Relaxed structures: Hf3Zr4N7

In Hf3Zr4N7, one N atom in 14 (site 2 of 3) was replaced by P, Cl or Se. All runs used one cell of 28 atoms, in which the atoms and the lattice relaxed.

Hf3Zr4N7 (R3), relaxed in HSE06:
{"group": "R3", "cell": {"a": 8.498, "c": 7.887}, "sites": [["Hf", "9b", 0.1432, 0.7167, 0.9286], ["N", "3a", 0, 0, 0.4204], ["N", "9b", 0.05, 0.2367, 0.0978], ["N", "9b", 0.1359, 0.7137, 0.4287], ["Zr", "3a", 0, 0, 0.9243], ["Zr", "9b", 0.0471, 0.2358, 0.5966]]}

P substituting for N (site 2 of 3) in Hf3Zr4N7 (R3), 1 in 14, relaxed in r2SCAN:
{"group": "R3", "cell": {"a": 8.637, "c": 16.006}, "sites": [["Hf", "9b", 0.0459, 0.2376, 0.6304], ["Hf", "9b", 0.0509, 0.2533, 0.1263], ["N", "3a", 0, 0, 0.71], ["N", "9b", 0.0413, 0.2396, 0.8812], ["N", "9b", 0.0533, 0.2461, 0.3801], ["N", "9b", 0.1484, 0.7134, 0.2158], ["N", "9b", 0.1527, 0.7247, 0.7152], ["P", "3a", 0, 0, 0.2132], ["Zr", "3a", 0, 0, 0.4612], ["Zr", "3a", 0, 0, 0.9635], ["Zr", "9b", 0.1321, 0.7162, 0.97], ["Zr", "9b", 0.1418, 0.7106, 0.465]]}

P substituting for N (site 2 of 3) in Hf3Zr4N7 (R3), 1 in 14, relaxed in PBEsol:
{"group": "R3", "cell": {"a": 8.576, "c": 15.9}, "sites": [["Hf", "9b", 0.0456, 0.2374, 0.6305], ["Hf", "9b", 0.0505, 0.2535, 0.1264], ["N", "3a", 0, 0, 0.7107], ["N", "9b", 0.0422, 0.239, 0.8813], ["N", "9b", 0.0529, 0.2438, 0.3799], ["N", "9b", 0.1473, 0.7132, 0.2153], ["N", "9b", 0.152, 0.7235, 0.7155], ["P", "3a", 0, 0, 0.2135], ["Zr", "3a", 0, 0, 0.4619], ["Zr", "3a", 0, 0, 0.9637], ["Zr", "9b", 0.1311, 0.7161, 0.9696], ["Zr", "9b", 0.1419, 0.7106, 0.465]]}

P substituting for N (site 2 of 3) in Hf3Zr4N7 (R3), 1 in 14, relaxed in HSE06:
{"group": "R3", "cell": {"a": 8.606, "c": 15.958}, "sites": [["Hf", "9b", 0.0453, 0.2376, 0.6305], ["Hf", "9b", 0.0501, 0.2531, 0.1263], ["N", "3a", 0, 0, 0.7104], ["N", "9b", 0.0416, 0.2387, 0.8814], ["N", "9b", 0.0533, 0.2448, 0.3802], ["N", "9b", 0.1479, 0.713, 0.2155], ["N", "9b", 0.152, 0.7237, 0.7151], ["P", "3a", 0, 0, 0.2136], ["Zr", "3a", 0, 0, 0.461], ["Zr", "3a", 0, 0, 0.9634], ["Zr", "9b", 0.132, 0.7163, 0.9701], ["Zr", "9b", 0.142, 0.7109, 0.4649]]}

Cl substituting for N (site 2 of 3) in Hf3Zr4N7 (R3), 1 in 14, relaxed in r2SCAN:
{"group": "R3", "cell": {"a": 8.632, "c": 15.994}, "sites": [["Cl", "3a", 0, 0, 0.2133], ["Hf", "9b", 0.0483, 0.2388, 0.6297], ["Hf", "9b", 0.0537, 0.2629, 0.1221], ["N", "3a", 0, 0, 0.7094], ["N", "9b", 0.0472, 0.2485, 0.8812], ["N", "9b", 0.0551, 0.2443, 0.3784], ["N", "9b", 0.1477, 0.7171, 0.2148], ["N", "9b", 0.156, 0.7251, 0.7188], ["Zr", "3a", 0, 0, 0.4625], ["Zr", "3a", 0, 0, 0.9624], ["Zr", "9b", 0.1222, 0.7158, 0.9729], ["Zr", "9b", 0.1432, 0.7102, 0.4661]]}

Cl substituting for N (site 2 of 3) in Hf3Zr4N7 (R3), 1 in 14, relaxed in PBEsol:
{"group": "R3", "cell": {"a": 8.566, "c": 15.888}, "sites": [["Cl", "3a", 0, 0, 0.2129], ["Hf", "9b", 0.0476, 0.2379, 0.6298], ["Hf", "9b", 0.0527, 0.2618, 0.1231], ["N", "3a", 0, 0, 0.7106], ["N", "9b", 0.0467, 0.2451, 0.8813], ["N", "9b", 0.0542, 0.2429, 0.3787], ["N", "9b", 0.1465, 0.7167, 0.2147], ["N", "9b", 0.1541, 0.7234, 0.718], ["Zr", "3a", 0, 0, 0.4632], ["Zr", "3a", 0, 0, 0.9632], ["Zr", "9b", 0.124, 0.7158, 0.9721], ["Zr", "9b", 0.1425, 0.7106, 0.4657]]}

Cl substituting for N (site 2 of 3) in Hf3Zr4N7 (R3), 1 in 14, relaxed in HSE06:
{"group": "R3", "cell": {"a": 8.598, "c": 15.943}, "sites": [["Cl", "3a", 0, 0, 0.2135], ["Hf", "9b", 0.048, 0.2387, 0.6298], ["Hf", "9b", 0.0528, 0.2623, 0.1223], ["N", "3a", 0, 0, 0.71], ["N", "9b", 0.0473, 0.2468, 0.8814], ["N", "9b", 0.055, 0.2432, 0.3786], ["N", "9b", 0.1468, 0.7168, 0.2146], ["N", "9b", 0.155, 0.7241, 0.7184], ["Zr", "3a", 0, 0, 0.4626], ["Zr", "3a", 0, 0, 0.9625], ["Zr", "9b", 0.1229, 0.7157, 0.9728], ["Zr", "9b", 0.1431, 0.7107, 0.466]]}

Se substituting for N (site 2 of 3) in Hf3Zr4N7 (R3), 1 in 14, relaxed in r2SCAN:
{"group": "R3", "cell": {"a": 8.666, "c": 16.064}, "sites": [["Hf", "9b", 0.0447, 0.2375, 0.6301], ["Hf", "9b", 0.0509, 0.261, 0.1225], ["N", "3a", 0, 0, 0.7099], ["N", "9b", 0.0429, 0.2435, 0.8811], ["N", "9b", 0.0564, 0.2439, 0.3788], ["N", "9b", 0.1475, 0.7142, 0.2153], ["N", "9b", 0.157, 0.7277, 0.7173], ["Se", "3a", 0, 0, 0.2138], ["Zr", "3a", 0, 0, 0.4617], ["Zr", "3a", 0, 0, 0.9631], ["Zr", "9b", 0.1219, 0.7156, 0.9732], ["Zr", "9b", 0.1414, 0.7094, 0.4656]]}

Se substituting for N (site 2 of 3) in Hf3Zr4N7 (R3), 1 in 14, relaxed in PBEsol:
{"group": "R3", "cell": {"a": 8.602, "c": 15.957}, "sites": [["Hf", "9b", 0.0445, 0.2369, 0.6302], ["Hf", "9b", 0.0505, 0.2609, 0.1231], ["N", "3a", 0, 0, 0.7108], ["N", "9b", 0.0436, 0.2418, 0.8813], ["N", "9b", 0.0557, 0.2422, 0.3787], ["N", "9b", 0.1464, 0.7141, 0.2149], ["N", "9b", 0.1559, 0.726, 0.7172], ["Se", "3a", 0, 0, 0.2137], ["Zr", "3a", 0, 0, 0.4623], ["Zr", "3a", 0, 0, 0.9636], ["Zr", "9b", 0.1224, 0.7155, 0.9725], ["Zr", "9b", 0.1413, 0.7096, 0.4653]]}

Se substituting for N (site 2 of 3) in Hf3Zr4N7 (R3), 1 in 14, relaxed in HSE06:
{"group": "R3", "cell": {"a": 8.633, "c": 16.013}, "sites": [["Hf", "9b", 0.0441, 0.2374, 0.6303], ["Hf", "9b", 0.0495, 0.2602, 0.1226], ["N", "3a", 0, 0, 0.7104], ["N", "9b", 0.0432, 0.2421, 0.8814], ["N", "9b", 0.0559, 0.2423, 0.3789], ["N", "9b", 0.1467, 0.7138, 0.2148], ["N", "9b", 0.156, 0.7263, 0.717], ["Se", "3a", 0, 0, 0.2141], ["Zr", "3a", 0, 0, 0.4615], ["Zr", "3a", 0, 0, 0.9631], ["Zr", "9b", 0.1218, 0.7152, 0.9732], ["Zr", "9b", 0.1414, 0.7097, 0.4653]]}
